NaAuBaTeSe (P2)

This crystal was modelled from NaAuPbSe2 (P2/c) by replacing Pb by Ba, then replacing 50% of the Se by Te in an ordered pattern.

How was it computed?
r2SCAN: meta-GGA DFT (our DFT code), gave the structure
HSE06: hybrid DFT (VASP), at the r2SCAN geometry
PBEsol: plane-wave DFT (our DFT code), relaxed for itself

Computing times, on virtual CPUs of a shared Intel Xeon server
Method | k-points | One run
r2SCAN (our DFT code) | 3×5×3 | 2.2 min on 1 CPU
PBEsol (our DFT code) | 3×5×3 | 95 s on 1 CPU
r2SCAN+rVV10 (VASP) | 3×5×3 | not given
HSE06 (VASP) | 2×3×2 | not given
DSH (our DFT code) | 2×3×2 | 3.2 min on 1 CPU
One run is the wall time to compute the 10-atom cell from scratch, at fixed geometry with those k-points, plus any analysis of its bands, orbitals and charges, which differs between methods. One run of DSH (our DFT code) leaves out the run for its permittivity.

Spin-orbit coupling is left out of the properties listed below, though the crystal holds Te.

Where are the atoms?
The crystal is monoclinic (P2). Its primitive cell in POSCAR format:
NaAuBaTeSe
1.0
7.6993 0 -0.3303
0 5.1807 0
-1.9997 0 8.3656
Na Te Se Au Ba
2 2 2 2 2
Direct
0 0.4793 0.75
0 0.6126 0.25
0.244 0.2784 0.5265
0.756 0.2784 0.9735
0.7091 0.7 0.4691
0.2909 0.7 0.0309
0.9678 0.987 0.5121
0.0322 0.987 0.9879
0.5 0.7842 0.75
0.5 0.1932 0.25

What does the calculation predict?
Property | r2SCAN | HSE06 | PBEsol
Band gap (eV) | 2.25 | 2.73 | 1.79
Formation energy (eV/atom) | −1.296 | n/a | −1.065
Volume per atom (Å³) | 33.03 | n/a | 31.73
Mean static permittivity | 11.1 | n/a | 12.3
Bulk modulus (GPa) | n/a | n/a | 26
Harmonic-mean electron mass (m_e) | 0.460 | n/a | 0.457

In r2SCAN the gap is indirect; the valence edge is mainly Se p and Te p; the conduction edge is mainly Ba d and Au p.

What is known of its stability?
At 0 K, r2SCAN finds no imaginary vibration at the zone centre. Its r2SCAN energy of mixing from NaAuBaSe2 and NaAuBaTe2 in the P2/c structure is +8 meV/atom.